Relaxed structures: Cu2ZnSiTe4

In Cu2ZnSiTe4, every Cu atom was replaced by Li or Au. Each began in the structure of Cu2ZnSiTe4, and the atoms and the lattice relaxed within its symmetry.

Cu2ZnSiTe4 (I-42m), relaxed in BLYP+D3(BJ)-ATM (our DFT code):
{"group": "I-42m", "cell": {"a": 5.955, "c": 11.842}, "sites": [["Cu", "4d", 0, 0.5, 0.25], ["Si", "2b", 0, 0, 0.5], ["Te", "8i", 0.2429, 0.2429, 0.6296], ["Zn", "2a", 0, 0, 0]]}

Li2ZnSiTe4 (I-42m), relaxed in BLYP+D3(BJ)-ATM (our DFT code):
{"group": "I-42m", "cell": {"a": 5.942, "c": 12.309}, "sites": [["Li", "4d", 0, 0.5, 0.25], ["Si", "2b", 0, 0, 0.5], ["Te", "8i", 0.2402, 0.2402, 0.6248], ["Zn", "2a", 0, 0, 0]]}

Li2ZnSiTe4 (I-42m), relaxed in r2SCANh (our DFT code):
{"group": "I-42m", "cell": {"a": 5.984, "c": 12.865}, "sites": [["Li", "4d", 0, 0.5, 0.25], ["Si", "2b", 0, 0, 0.5], ["Te", "8i", 0.2383, 0.2383, 0.6179], ["Zn", "2a", 0, 0, 0]]}

Li2ZnSiTe4 (I-42m), relaxed in HSE06 (our DFT code):
{"group": "I-42m", "cell": {"a": 6.002, "c": 12.833}, "sites": [["Li", "4d", 0, 0.5, 0.25], ["Si", "2b", 0, 0, 0.5], ["Te", "8i", 0.2373, 0.2373, 0.6184], ["Zn", "2a", 0, 0, 0]]}

Li2ZnSiTe4 (I-42m), relaxed in optB88-vdW (CP2K):
{"group": "I-42m", "cell": {"a": 6.084, "c": 12.745}, "sites": [["Li", "4d", 0, 0.5, 0.25], ["Si", "2b", 0, 0, 0.5], ["Te", "8i", 0.2385, 0.2385, 0.6215], ["Zn", "2a", 0, 0, 0]]}

Au2ZnSiTe4 (I-42m), relaxed in PBEsol (VASP):
{"group": "I-42m", "cell": {"a": 6.116, "c": 12.316}, "sites": [["Au", "4d", 0, 0.5, 0.25], ["Si", "2b", 0, 0, 0.5], ["Te", "8i", 0.2425, 0.2425, 0.6211], ["Zn", "2a", 0, 0, 0]]}

Au2ZnSiTe4 (I-42m), relaxed in BLYP+D3(BJ)-ATM (our DFT code):
{"group": "I-42m", "cell": {"a": 6.106, "c": 12.581}, "sites": [["Au", "4d", 0, 0.5, 0.25], ["Si", "2b", 0, 0, 0.5], ["Te", "8i", 0.2423, 0.2423, 0.6187], ["Zn", "2a", 0, 0, 0]]}

Au2ZnSiTe4 (I-42m), relaxed in r2SCANh (our DFT code):
{"group": "I-42m", "cell": {"a": 6.111, "c": 12.48}, "sites": [["Au", "4d", 0, 0.5, 0.25], ["Si", "2b", 0, 0, 0.5], ["Te", "8i", 0.2397, 0.2397, 0.6191], ["Zn", "2a", 0, 0, 0]]}

Au2ZnSiTe4 (I-42m), relaxed in HSE06 (our DFT code):
{"group": "I-42m", "cell": {"a": 6.136, "c": 12.493}, "sites": [["Au", "4d", 0, 0.5, 0.25], ["Si", "2b", 0, 0, 0.5], ["Te", "8i", 0.2384, 0.2384, 0.6191], ["Zn", "2a", 0, 0, 0]]}

Au2ZnSiTe4 (I-42m), relaxed in optB88-vdW (CP2K):
{"group": "I-42m", "cell": {"a": 6.232, "c": 12.749}, "sites": [["Au", "4d", 0, 0.5, 0.25], ["Si", "2b", 0, 0, 0.5], ["Te", "8i", 0.241, 0.241, 0.6199], ["Zn", "2a", 0, 0, 0]]}
